Relaxed structures: TiIr3

In TiIr3, every Ti atom was replaced by Sc or V. Each began in the structure of TiIr3, and the atoms and the lattice relaxed within its symmetry.

TiIr3 (Pm-3m), relaxed in SCAN+rVV10 (VASP):
{"group": "Pm-3m", "cell": {"a": 3.798}, "sites": [["Ir", "3c", 0, 0.5, 0.5], ["Ti", "1a", 0, 0, 0]]}

ScIr3 (Pm-3m), relaxed in SCAN+rVV10 (VASP):
{"group": "Pm-3m", "cell": {"a": 3.868}, "sites": [["Ir", "3c", 0, 0.5, 0.5], ["Sc", "1a", 0, 0, 0]]}

ScIr3 (Pm-3m), relaxed in r2SCAN+rVV10 (our DFT code):
{"group": "Pm-3m", "cell": {"a": 3.906}, "sites": [["Ir", "3c", 0, 0.5, 0.5], ["Sc", "1a", 0, 0, 0]]}

VIr3 (Pm-3m), relaxed in SCAN+rVV10 (VASP):
{"group": "Pm-3m", "cell": {"a": 3.756}, "sites": [["Ir", "3c", 0, 0.5, 0.5], ["V", "1a", 0, 0, 0]]}

VIr3 (Pm-3m), held on the lattice of TiIr3, relaxed in r2SCAN (our DFT code):
{"group": "Pm-3m", "cell": {"a": 3.851}, "sites": [["Ir", "3c", 0, 0.5, 0.5], ["V", "1a", 0, 0, 0]]}

VIr3 (Pm-3m), held on the lattice of TiIr3, relaxed in PBEsol (our DFT code):
{"group": "Pm-3m", "cell": {"a": 3.833}, "sites": [["Ir", "3c", 0, 0.5, 0.5], ["V", "1a", 0, 0, 0]]}

VIr3 (Pm-3m), held on the lattice of TiIr3, relaxed in LDA (GPAW):
{"group": "Pm-3m", "cell": {"a": 3.806}, "sites": [["Ir", "3c", 0, 0.5, 0.5], ["V", "1a", 0, 0, 0]]}

VIr3 (Pm-3m), held on the lattice of TiIr3, relaxed in SCAN+rVV10 (VASP):
{"group": "Pm-3m", "cell": {"a": 3.798}, "sites": [["Ir", "3c", 0, 0.5, 0.5], ["V", "1a", 0, 0, 0]]}

VIr3 (Pm-3m), held on the lattice of TiIr3, relaxed in r2SCAN+rVV10 (our DFT code):
{"group": "Pm-3m", "cell": {"a": 3.84}, "sites": [["Ir", "3c", 0, 0.5, 0.5], ["V", "1a", 0, 0, 0]]}
